Relaxed structures: TaNbMoS6

In TaNbMoS6, every Mo atom was replaced by W, Re or Pt. Each began in the structure of TaNbMoS6, and the atoms and the lattice relaxed within its symmetry.

TaNbMoS6 (Cm), unstable to distortion according to a learned potential, relaxed in rev-vdW-DF2 (Quantum ESPRESSO):
{"group": "Cm", "cell": {"a": 12.289, "b": 3.326, "c": 9.706, "beta": 119.38}, "sites": [["Mo", "2a", 0.3368, 0, 0.6719], ["Nb", "2a", 0.4815, 0.5, 0.9664], ["S", "2a", 0.0007, 0, 0.7335], ["S", "2a", 0.0111, 0, 0.2525], ["S", "2a", 0.1551, 0.5, 0.0816], ["S", "2a", 0.1686, 0.5, 0.5985], ["S", "2a", 0.3226, 0, 0.9184], ["S", "2a", 0.3417, 0, 0.4153], ["Ta", "2a", 0.1818, 0.5, 0.3618]]}

TaNbMoS6 (Cm), unstable to distortion according to a learned potential, relaxed in LDA (SIESTA):
{"group": "Cm", "cell": {"a": 11.975, "b": 3.262, "c": 9.445, "beta": 118.49}, "sites": [["Mo", "2a", 0.1641, 0.5, 0.3294], ["Nb", "2a", 0.0165, 0, 0.0308], ["S", "2a", 0.1566, 0.5, 0.5874], ["S", "2a", 0.1796, 0.5, 0.0794], ["S", "2a", 0.3339, 0, 0.3987], ["S", "2a", 0.3408, 0, 0.9199], ["S", "2a", 0.4921, 0.5, 0.7453], ["S", "2a", 0.4972, 0.5, 0.2695], ["Ta", "2a", 0.3194, 0, 0.6397]]}

TaNbWS6 (Cm), unstable to distortion according to a learned potential, relaxed in r2SCAN+D3(BJ) (VASP):
{"group": "Cm", "cell": {"a": 12.239, "b": 3.347, "c": 9.759, "beta": 119.51}, "sites": [["Nb", "2a", 0.0194, 0, 0.0341], ["S", "2a", 0.1598, 0.5, 0.5817], ["S", "2a", 0.1775, 0.5, 0.0835], ["S", "2a", 0.329, 0, 0.4042], ["S", "2a", 0.3459, 0, 0.9174], ["S", "2a", 0.4891, 0.5, 0.749], ["S", "2a", 0.4995, 0.5, 0.2655], ["Ta", "2a", 0.3198, 0, 0.6419], ["W", "2a", 0.1599, 0.5, 0.3228]]}

TaNbWS6 (Cm), unstable to distortion according to a learned potential, relaxed in rev-vdW-DF2 (Quantum ESPRESSO):
{"group": "Cm", "cell": {"a": 12.317, "b": 3.318, "c": 9.697, "beta": 119.42}, "sites": [["Nb", "2a", 0.4822, 0.5, 0.9678], ["S", "2a", 0.0005, 0, 0.7329], ["S", "2a", 0.0104, 0, 0.2524], ["S", "2a", 0.1558, 0.5, 0.0816], ["S", "2a", 0.1691, 0.5, 0.5988], ["S", "2a", 0.322, 0, 0.9179], ["S", "2a", 0.3419, 0, 0.4161], ["Ta", "2a", 0.1809, 0.5, 0.3598], ["W", "2a", 0.3371, 0, 0.6727]]}

TaNbWS6 (Cm), unstable to distortion according to a learned potential, relaxed in LDA (SIESTA):
{"group": "Cm", "cell": {"a": 11.972, "b": 3.256, "c": 9.476, "beta": 118.76}, "sites": [["Nb", "2a", 0.484, 0.5, 0.9705], ["S", "2a", 0.0033, 0, 0.7316], ["S", "2a", 0.0065, 0, 0.2533], ["S", "2a", 0.1606, 0.5, 0.0814], ["S", "2a", 0.1658, 0.5, 0.5999], ["S", "2a", 0.3191, 0, 0.9185], ["S", "2a", 0.3445, 0, 0.415], ["Ta", "2a", 0.1798, 0.5, 0.3582], ["W", "2a", 0.3363, 0, 0.6715]]}

TaNbReS6 (Cm), unstable to distortion according to a learned potential, relaxed in rev-vdW-DF2 (Quantum ESPRESSO):
{"group": "Cm", "cell": {"a": 12.475, "b": 3.294, "c": 9.689, "beta": 120.27}, "sites": [["Nb", "2a", 0.4786, 0.5, 0.9632], ["Re", "2a", 0.3368, 0, 0.6721], ["S", "2a", 0.0133, 0, 0.2526], ["S", "2a", 0.1531, 0.5, 0.0813], ["S", "2a", 0.17, 0.5, 0.5994], ["S", "2a", 0.3198, 0, 0.9145], ["S", "2a", 0.3443, 0, 0.4191], ["S", "2a", 0.4996, 0.5, 0.7336], ["Ta", "2a", 0.1844, 0.5, 0.3642]]}

TaNbReS6 (Cm), unstable to distortion according to a learned potential, relaxed in LDA (SIESTA):
{"group": "Cm", "cell": {"a": 12.113, "b": 3.23, "c": 9.49, "beta": 119.77}, "sites": [["Nb", "2a", 0.4797, 0.5, 0.9661], ["Re", "2a", 0.336, 0, 0.6708], ["S", "2a", 0.0031, 0, 0.7341], ["S", "2a", 0.0097, 0, 0.2531], ["S", "2a", 0.1576, 0.5, 0.0817], ["S", "2a", 0.1657, 0.5, 0.5984], ["S", "2a", 0.3154, 0, 0.9138], ["S", "2a", 0.3484, 0, 0.4189], ["Ta", "2a", 0.1844, 0.5, 0.3631]]}

TaNbPtS6 (Cm), relaxed in rev-vdW-DF2 (Quantum ESPRESSO):
{"group": "Cm", "cell": {"a": 11.967, "b": 3.434, "c": 9.835, "beta": 115.93}, "sites": [["Nb", "2a", 0.0139, 0, 0.0184], ["Pt", "2a", 0.3333, 0, 0.6665], ["S", "2a", 0.1768, 0.5, 0.0785], ["S", "2a", 0.1779, 0.5, 0.5834], ["S", "2a", 0.3201, 0, 0.4155], ["S", "2a", 0.345, 0, 0.9165], ["S", "2a", 0.489, 0.5, 0.7488], ["S", "2a", 0.4918, 0.5, 0.2585], ["Ta", "2a", 0.1521, 0.5, 0.3138]]}

TaNbPtS6 (Cm), relaxed in LDA (SIESTA):
{"group": "Cm", "cell": {"a": 11.611, "b": 3.383, "c": 9.598, "beta": 114.74}, "sites": [["Nb", "2a", 0.0145, 0, 0.0183], ["Pt", "2a", 0.3333, 0, 0.6664], ["S", "2a", 0.1752, 0.5, 0.5851], ["S", "2a", 0.1801, 0.5, 0.0773], ["S", "2a", 0.3215, 0, 0.4131], ["S", "2a", 0.3429, 0, 0.9188], ["S", "2a", 0.4891, 0.5, 0.2608], ["S", "2a", 0.4919, 0.5, 0.7466], ["Ta", "2a", 0.1514, 0.5, 0.3136]]}
